Relaxed structures: PdAgTl2Cl6

In PdAgTl2Cl6, one Tl atom in 8 was replaced by Zn, Sn or Pb. All runs used one cell of 40 atoms, in which the atoms and the lattice relaxed.

PdAgTl2Cl6 (Fm-3m), relaxed in r2SCAN:
{"group": "Fm-3m", "cell": {"a": 10.01}, "sites": [["Ag", "4a", 0, 0, 0], ["Cl", "24e", 0, 0, 0.2584], ["Pd", "4b", 0, 0, 0.5], ["Tl", "8c", 0.25, 0.25, 0.25]]}

PdAgTl2Cl6 (Fm-3m), relaxed in PBEsol:
{"group": "Fm-3m", "cell": {"a": 9.869}, "sites": [["Ag", "4a", 0, 0, 0], ["Cl", "24e", 0, 0, 0.2576], ["Pd", "4b", 0, 0, 0.5], ["Tl", "8c", 0.25, 0.25, 0.25]]}

PdAgTl2Cl6 (Fm-3m), relaxed in r2SCAN+rVV10:
{"group": "Fm-3m", "cell": {"a": 9.93}, "sites": [["Ag", "4a", 0, 0, 0], ["Cl", "24e", 0, 0, 0.2578], ["Pd", "4b", 0, 0, 0.5], ["Tl", "8c", 0.25, 0.25, 0.25]]}

PdAgTl2Cl6 (Fm-3m), relaxed in HISS:
{"group": "Fm-3m", "cell": {"a": 10.036}, "sites": [["Ag", "4a", 0, 0, 0], ["Cl", "24e", 0, 0, 0.2625], ["Pd", "4b", 0, 0, 0.5], ["Tl", "8c", 0.25, 0.25, 0.25]]}

PdAgTl2Cl6 (Fm-3m), relaxed in HSE06:
{"group": "Fm-3m", "cell": {"a": 10.09}, "sites": [["Ag", "4a", 0, 0, 0], ["Cl", "24e", 0, 0, 0.262], ["Pd", "4b", 0, 0, 0.5], ["Tl", "8c", 0.25, 0.25, 0.25]]}

Zn substituting for Tl in PdAgTl2Cl6 (Fm-3m), 1 in 8, relaxed in r2SCAN:
{"group": "P-43m", "cell": {"a": 9.991}, "sites": [["Ag", "4e", 0.2497, 0.2497, 0.7503], ["Cl", "12i", 0.0082, 0.2477, 0.2477], ["Cl", "12i", 0.2495, 0.2495, 0.4913], ["Pd", "4e", 0.2492, 0.2492, 0.2492], ["Tl", "1b", 0.5, 0.5, 0.5], ["Tl", "3c", 0, 0.5, 0.5], ["Tl", "3d", 0, 0, 0.5], ["Zn", "1a", 0, 0, 0]]}

Zn substituting for Tl in PdAgTl2Cl6 (Fm-3m), 1 in 8, relaxed in PBEsol:
{"group": "P-43m", "cell": {"a": 9.85}, "sites": [["Ag", "4e", 0.2497, 0.2497, 0.7503], ["Cl", "12i", 0.0074, 0.2477, 0.2477], ["Cl", "12i", 0.2496, 0.2496, 0.4921], ["Pd", "4e", 0.2493, 0.2493, 0.2493], ["Tl", "1b", 0.5, 0.5, 0.5], ["Tl", "3c", 0, 0.5, 0.5], ["Tl", "3d", 0, 0, 0.5], ["Zn", "1a", 0, 0, 0]]}

Zn substituting for Tl in PdAgTl2Cl6 (Fm-3m), 1 in 8, relaxed in r2SCAN+rVV10:
{"group": "P-43m", "cell": {"a": 9.912}, "sites": [["Ag", "4e", 0.2498, 0.2498, 0.7502], ["Cl", "12i", 0.0074, 0.2476, 0.2476], ["Cl", "12i", 0.2495, 0.2495, 0.4919], ["Pd", "4e", 0.2491, 0.2491, 0.2491], ["Tl", "1b", 0.5, 0.5, 0.5], ["Tl", "3c", 0, 0.5, 0.5], ["Tl", "3d", 0, 0, 0.5], ["Zn", "1a", 0, 0, 0]]}

Zn substituting for Tl in PdAgTl2Cl6 (Fm-3m), 1 in 8, relaxed in HSE06:
{"group": "P-43m", "cell": {"a": 10.076}, "sites": [["Ag", "4e", 0.2484, 0.2484, 0.7516], ["Cl", "12i", 0.0132, 0.2512, 0.2512], ["Cl", "12i", 0.2506, 0.2506, 0.4884], ["Pd", "4e", 0.2505, 0.2505, 0.2505], ["Tl", "1b", 0.5, 0.5, 0.5], ["Tl", "3c", 0, 0.5, 0.5], ["Tl", "3d", 0, 0, 0.5], ["Zn", "1a", 0, 0, 0]]}

Sn substituting for Tl in PdAgTl2Cl6 (Fm-3m), 1 in 8, relaxed in r2SCAN:
{"group": "P-43m", "cell": {"a": 10.007}, "sites": [["Ag", "4e", 0.2526, 0.2526, 0.7474], ["Cl", "12i", 0.0047, 0.2375, 0.2375], ["Cl", "12i", 0.2462, 0.2462, 0.4897], ["Pd", "4e", 0.2459, 0.2459, 0.2459], ["Sn", "1a", 0, 0, 0], ["Tl", "1b", 0.5, 0.5, 0.5], ["Tl", "3c", 0, 0.5, 0.5], ["Tl", "3d", 0, 0, 0.5]]}

Sn substituting for Tl in PdAgTl2Cl6 (Fm-3m), 1 in 8, relaxed in PBEsol:
{"group": "P-43m", "cell": {"a": 9.866}, "sites": [["Ag", "4e", 0.2525, 0.2525, 0.7475], ["Cl", "12i", 0.0042, 0.2364, 0.2364], ["Cl", "12i", 0.2464, 0.2464, 0.4904], ["Pd", "4e", 0.2459, 0.2459, 0.2459], ["Sn", "1a", 0, 0, 0], ["Tl", "1b", 0.5, 0.5, 0.5], ["Tl", "3c", 0, 0.5, 0.5], ["Tl", "3d", 0, 0, 0.5]]}

Sn substituting for Tl in PdAgTl2Cl6 (Fm-3m), 1 in 8, relaxed in r2SCAN+rVV10:
{"group": "P-43m", "cell": {"a": 9.929}, "sites": [["Ag", "4e", 0.2526, 0.2526, 0.7474], ["Cl", "12i", 0.0043, 0.2381, 0.2381], ["Cl", "12i", 0.2465, 0.2465, 0.4905], ["Pd", "4e", 0.2463, 0.2463, 0.2463], ["Sn", "1a", 0, 0, 0], ["Tl", "1b", 0.5, 0.5, 0.5], ["Tl", "3c", 0, 0.5, 0.5], ["Tl", "3d", 0, 0, 0.5]]}

Sn substituting for Tl in PdAgTl2Cl6 (Fm-3m), 1 in 8, relaxed in HSE06:
{"group": "P-43m", "cell": {"a": 10.074}, "sites": [["Ag", "4e", 0.2541, 0.2541, 0.7459], ["Cl", "12i", 0.006, 0.2348, 0.2348], ["Cl", "12i", 0.2444, 0.2444, 0.4853], ["Pd", "4e", 0.2438, 0.2438, 0.2438], ["Sn", "1a", 0, 0, 0], ["Tl", "1b", 0.5, 0.5, 0.5], ["Tl", "3c", 0, 0.5, 0.5], ["Tl", "3d", 0, 0, 0.5]]}

Pb substituting for Tl in PdAgTl2Cl6 (Fm-3m), 1 in 8, relaxed in r2SCAN:
{"group": "P-43m", "cell": {"a": 10.012}, "sites": [["Ag", "4e", 0.2527, 0.2527, 0.7473], ["Cl", "12i", 0.0048, 0.2382, 0.2382], ["Cl", "12i", 0.2464, 0.2464, 0.4897], ["Pb", "1a", 0, 0, 0], ["Pd", "4e", 0.2462, 0.2462, 0.2462], ["Tl", "1b", 0.5, 0.5, 0.5], ["Tl", "3c", 0, 0.5, 0.5], ["Tl", "3d", 0, 0, 0.5]]}

Pb substituting for Tl in PdAgTl2Cl6 (Fm-3m), 1 in 8, relaxed in PBEsol:
{"group": "P-43m", "cell": {"a": 9.872}, "sites": [["Ag", "4e", 0.2526, 0.2526, 0.7474], ["Cl", "12i", 0.0043, 0.2375, 0.2375], ["Cl", "12i", 0.2466, 0.2466, 0.4905], ["Pb", "1a", 0, 0, 0], ["Pd", "4e", 0.2463, 0.2463, 0.2463], ["Tl", "1b", 0.5, 0.5, 0.5], ["Tl", "3c", 0, 0.5, 0.5], ["Tl", "3d", 0, 0, 0.5]]}

Pb substituting for Tl in PdAgTl2Cl6 (Fm-3m), 1 in 8, relaxed in r2SCAN+rVV10:
{"group": "P-43m", "cell": {"a": 9.933}, "sites": [["Ag", "4e", 0.2527, 0.2527, 0.7473], ["Cl", "12i", 0.0044, 0.2388, 0.2388], ["Cl", "12i", 0.2467, 0.2467, 0.4906], ["Pb", "1a", 0, 0, 0], ["Pd", "4e", 0.2465, 0.2465, 0.2465], ["Tl", "1b", 0.5, 0.5, 0.5], ["Tl", "3c", 0, 0.5, 0.5], ["Tl", "3d", 0, 0, 0.5]]}

Pb substituting for Tl in PdAgTl2Cl6 (Fm-3m), 1 in 8, relaxed in HISS:
{"group": "P-43m", "cell": {"a": 10.03}, "sites": [["Ag", "4e", 0.2547, 0.2547, 0.7453], ["Cl", "12i", 0.0064, 0.236, 0.236], ["Cl", "12i", 0.2445, 0.2445, 0.4848], ["Pb", "1a", 0, 0, 0], ["Pd", "4e", 0.2441, 0.2441, 0.2441], ["Tl", "1b", 0.5, 0.5, 0.5], ["Tl", "3c", 0, 0.5, 0.5], ["Tl", "3d", 0, 0, 0.5]]}

Pb substituting for Tl in PdAgTl2Cl6 (Fm-3m), 1 in 8, relaxed in HSE06:
{"group": "P-43m", "cell": {"a": 10.08}, "sites": [["Ag", "4e", 0.254, 0.254, 0.746], ["Cl", "12i", 0.0063, 0.236, 0.236], ["Cl", "12i", 0.2448, 0.2448, 0.4854], ["Pb", "1a", 0, 0, 0], ["Pd", "4e", 0.2443, 0.2443, 0.2443], ["Tl", "1b", 0.5, 0.5, 0.5], ["Tl", "3c", 0, 0.5, 0.5], ["Tl", "3d", 0, 0, 0.5]]}
